Relaxed structures from a DFT study of Zn on Ge's site in GeTe (R3m)

They can include metastable forms and reference structures, such as a clean host or a free molecule. Learned potentials proposed many of the starting structures, and made any amorphous part.

A periodic cell (Ge24Te25Zn, charge -2), relaxed in DD-RSH-CAM:
50
Lattice="0 0 -10.8076 10.4285 6.0209 -3.6025 0 -12.0418 -3.6025" pbc="T T T"
Ge 8.337 -4.818 -14.506
Ge 10.404 -1.293 -14.522
Te 0.023 -9.643 -12.91
Te 4.189 -9.62 -12.925
Te 2.1 -5.976 -12.916
Te 6.285 -5.998 -12.934
Te 4.215 -2.407 -12.914
Te 8.353 -2.405 -12.932
Te 6.252 1.218 -12.914
Te 8.311 4.798 -12.87
Ge 6.326 3.65 -10.953
Ge 2.078 -10.841 -10.911
Ge 4.145 -7.23 -10.873
Ge 8.327 -0.011 -10.863
Ge 10.422 3.606 -10.904
Ge 6.304 -3.685 -10.832
Ge 2.06 -3.616 -10.831
Ge 10.405 -3.611 -10.82
Ge 4.157 -0.01 -10.813
Te 2.107 -8.415 -9.333
Te 6.273 -8.416 -9.314
Te 0.021 -4.825 -9.333
Te 4.207 -4.818 -9.324
Te 2.087 -1.18 -9.307
Te 6.308 -1.214 -9.313
Te 8.376 2.422 -9.329
Te 8.415 -4.835 -9.241
Zn 10.425 -6.02 -7.357
Ge 2.059 -6.027 -7.271
Ge 4.085 -2.39 -7.32
Ge 6.241 1.184 -7.268
Ge 6.235 -6.052 -7.232
Ge 8.33 -2.434 -7.228
Ge 10.392 1.283 -7.23
Ge 8.321 4.804 -7.214
Te 0.029 0.015 -5.753
Te 0.022 -7.185 -5.711
Te 4.179 -7.238 -5.71
Te 2.094 -3.601 -5.73
Te 6.262 -3.587 -5.728
Te 4.193 0.01 -5.734
Te 8.363 0.028 -5.722
Ge 4.15 -4.825 -3.659
Ge 6.236 -1.223 -3.67
Ge 2.068 -8.44 -3.61
Ge 2.076 -1.226 -3.617
Ge 4.105 2.367 -3.632
Ge 8.304 2.404 -3.633
Te 2.089 1.205 -2.076
Te 0.023 -2.333 -2.034

A periodic cell (Ge24Te25Zn, charge -1, net moment 1 μB), relaxed in DD-RSH-CAM:
50
Lattice="0 0 -10.8076 10.4285 6.0209 -3.6025 0 -12.0418 -3.6025" pbc="T T T"
Ge 8.331 -4.842 -14.505
Ge 10.405 -1.239 -14.501
Te 0.035 -9.617 -12.958
Te 8.362 -2.412 -12.954
Te 2.109 -5.996 -12.943
Te 6.278 -6.008 -12.948
Te 4.204 -2.403 -12.935
Te 6.263 1.212 -12.937
Te 8.328 4.805 -12.934
Ge 4.159 -7.246 -10.871
Ge 2.073 -3.612 -10.85
Ge 10.418 -3.614 -10.852
Ge 4.174 -0.019 -10.854
Ge 8.333 -0.01 -10.879
Ge 6.263 3.612 -10.888
Ge 10.402 3.609 -10.902
Ge 6.287 -3.656 -10.841
Te 2.12 -1.188 -9.355
Te 2.106 -8.422 -9.34
Te 0.025 -4.816 -9.342
Te 4.201 -4.812 -9.333
Te 8.411 -4.825 -9.287
Te 6.294 -1.201 -9.34
Te 4.191 2.419 -9.333
Te 8.368 2.417 -9.345
Ge 2.068 -6.025 -7.268
Ge 4.134 -2.418 -7.296
Ge 2.071 1.193 -7.279
Ge 6.236 1.199 -7.268
Ge 8.332 4.808 -7.251
Ge 6.23 -6.043 -7.249
Ge 8.342 -2.429 -7.248
Ge 10.409 1.247 -7.238
Te 0.02 0.008 -5.753
Te 0.022 -7.202 -5.729
Te 4.183 -7.228 -5.732
Te 2.094 -3.597 -5.75
Te 6.274 -3.596 -5.738
Te 4.19 0.009 -5.738
Te 8.365 0.019 -5.731
Te 6.279 3.624 -5.729
Ge 4.159 -4.825 -3.674
Ge 6.246 -1.222 -3.666
Ge 4.119 2.374 -3.656
Ge 2.072 -8.424 -3.649
Ge 2.081 -1.216 -3.649
Ge 8.313 2.39 -3.648
Zn 10.407 6.001 -3.608
Te 0.029 -2.346 -2.081
Te 2.066 1.19 -2.104
